Relaxed structures: HfZr3O8

One point defect at a time was put into HfZr3O8: O vacancy (site 3 of 6); Hf-on-Zr antisite (site 1 of 2); Zr interstitial. The perfect cell has 24 atoms. Its lattice was held, and the atoms relaxed.

A neutral O vacancy (site 3 of 6) in HfZr3O8 (Amm2), 24-atom cell, relaxed in PBEsol (Quantum ESPRESSO):
23
Lattice="0 7.1584 0 7.1602 0 0 -3.5801 3.5792 -5.1691" pbc="T T T"
Hf -1.79 3.592 -5.145
Zr -1.79 7.14 -5.147
O -0.03 3.612 -4.133
O 3.61 3.612 -4.133
O 0.015 7.162 -4.127
O 3.566 7.162 -4.127
O 1.79 5.351 -3.663
O -1.79 5.403 -3.641
O -1.79 8.941 -3.579
O 1.79 9.07 -3.626
Zr -0.019 5.364 -2.574
Zr 3.599 5.364 -2.574
Zr 0.017 8.942 -2.6
Zr 3.564 8.942 -2.6
O -0.044 3.552 -1.535
O 3.624 3.552 -1.535
O -0.113 7.177 -1.532
O 3.693 7.177 -1.532
O 1.79 1.761 -1.046
O 5.37 5.338 -1.04
O 1.79 5.39 -1.042
Zr 5.37 3.476 -0.053
Hf 5.37 7.151 -0.005

A neutral Zr interstitial in HfZr3O8 (Amm2), 24-atom cell, relaxed in PBEsol (Quantum ESPRESSO):
25
Lattice="0 7.1584 0 7.1602 0 0 -3.5801 3.5792 -5.1691" pbc="T T T"
Hf -1.79 3.579 -5.045
O -0.029 3.579 -3.972
O 3.609 3.579 -3.972
O 0.036 7.158 -3.962
O 3.544 7.158 -3.962
O 1.79 5.297 -3.791
O -1.79 5.398 -3.825
O -1.79 8.919 -3.825
O 1.79 9.02 -3.791
Zr -0.095 1.883 -2.584
Zr 3.675 1.883 -2.584
Zr -0.095 5.276 -2.584
Zr 3.675 5.276 -2.584
Zr 1.79 7.158 -2.596
O 0.053 3.579 -1.355
O 3.527 3.579 -1.355
O -0.063 7.158 -1.372
O 3.643 7.158 -1.372
O 1.79 1.736 -1.195
O 5.37 1.805 -1.209
O 1.79 5.422 -1.195
O 5.37 5.353 -1.209
Zr 5.37 3.579 -0.119
Zr 1.79 3.579 -0.001
Hf 5.37 7.158 -0.001
